Relaxed structures: Fe2Pt9Ag

One point defect at a time was put into Fe2Pt9Ag: Ag vacancy; Pt vacancy (site 1 of 4). The perfect cell has 48 atoms. Its lattice was held, and the atoms relaxed.

Fe2Pt9Ag (P4/mmm), spin-polarized, relaxed in PBEsol:
{"group": "P4/mmm", "cell": {"a": 3.886, "c": 11.644}, "sites": [["Ag", "1a", 0, 0, 0], ["Fe", "2g", 0, 0, 0.3317], ["Pt", "1c", 0.5, 0.5, 0], ["Pt", "2e", 0, 0.5, 0.5], ["Pt", "2h", 0.5, 0.5, 0.3374], ["Pt", "4i", 0, 0.5, 0.1751]]}

Fe2Pt9Ag (P4/mmm), spin-polarized, relaxed in r2SCAN:
{"group": "P4/mmm", "cell": {"a": 3.921, "c": 11.708}, "sites": [["Ag", "1a", 0, 0, 0], ["Fe", "2g", 0, 0, 0.3314], ["Pt", "1c", 0.5, 0.5, 0], ["Pt", "2e", 0, 0.5, 0.5], ["Pt", "2h", 0.5, 0.5, 0.3375], ["Pt", "4i", 0, 0.5, 0.1754]]}

A neutral Ag vacancy in Fe2Pt9Ag (P4/mmm), 48-atom cell, spin-polarized, relaxed in PBEsol:
{"group": "I4/mmm", "cell": {"a": 7.772, "c": 23.288}, "sites": [["Ag", "2b", 0, 0, 0.5], ["Ag", "4c", 0, 0.5, 0], ["Fe", "4e", 0, 0, 0.1654], ["Fe", "4e", 0, 0, 0.335], ["Fe", "8g", 0, 0.5, 0.1649], ["Pt", "8h", 0.2426, 0.2426, 0], ["Pt", "16m", 0.2492, 0.2492, 0.168], ["Pt", "16n", 0, 0.2452, 0.0855], ["Pt", "16n", 0, 0.2501, 0.2502], ["Pt", "16n", 0, 0.2512, 0.4134]]}

A neutral Ag vacancy in Fe2Pt9Ag (P4/mmm), 48-atom cell, spin-polarized, relaxed in r2SCAN:
{"group": "I4/mmm", "cell": {"a": 7.841, "c": 23.416}, "sites": [["Ag", "2b", 0, 0, 0.5], ["Ag", "4c", 0, 0.5, 0], ["Fe", "4e", 0, 0, 0.1654], ["Fe", "4e", 0, 0, 0.3352], ["Fe", "8g", 0, 0.5, 0.1647], ["Pt", "8h", 0.2431, 0.2431, 0], ["Pt", "16m", 0.2487, 0.2487, 0.1681], ["Pt", "16n", 0, 0.245, 0.0854], ["Pt", "16n", 0, 0.2501, 0.2503], ["Pt", "16n", 0, 0.2513, 0.4131]]}

A neutral Pt vacancy (site 1 of 4) in Fe2Pt9Ag (P4/mmm), 48-atom cell, spin-polarized, relaxed in PBEsol:
{"group": "I4/mmm", "cell": {"a": 7.772, "c": 23.288}, "sites": [["Ag", "8h", 0.2365, 0.2365, 0.5], ["Fe", "16m", 0.2489, 0.2489, 0.1654], ["Pt", "2a", 0, 0, 0], ["Pt", "4c", 0, 0.5, 0], ["Pt", "4e", 0, 0, 0.1679], ["Pt", "4e", 0, 0, 0.3314], ["Pt", "8g", 0, 0.5, 0.1689], ["Pt", "16n", 0, 0.2491, 0.4113], ["Pt", "16n", 0, 0.2498, 0.25], ["Pt", "16n", 0, 0.2505, 0.0859]]}

A neutral Pt vacancy (site 1 of 4) in Fe2Pt9Ag (P4/mmm), 48-atom cell, spin-polarized, relaxed in r2SCAN:
{"group": "I4/mmm", "cell": {"a": 7.841, "c": 23.416}, "sites": [["Ag", "8h", 0.2358, 0.2358, 0.5], ["Fe", "16m", 0.2488, 0.2488, 0.1653], ["Pt", "2a", 0, 0, 0], ["Pt", "4c", 0, 0.5, 0], ["Pt", "4e", 0, 0, 0.1678], ["Pt", "4e", 0, 0, 0.3311], ["Pt", "8g", 0, 0.5, 0.169], ["Pt", "16n", 0, 0.2491, 0.411], ["Pt", "16n", 0, 0.2498, 0.2499], ["Pt", "16n", 0, 0.2506, 0.086]]}
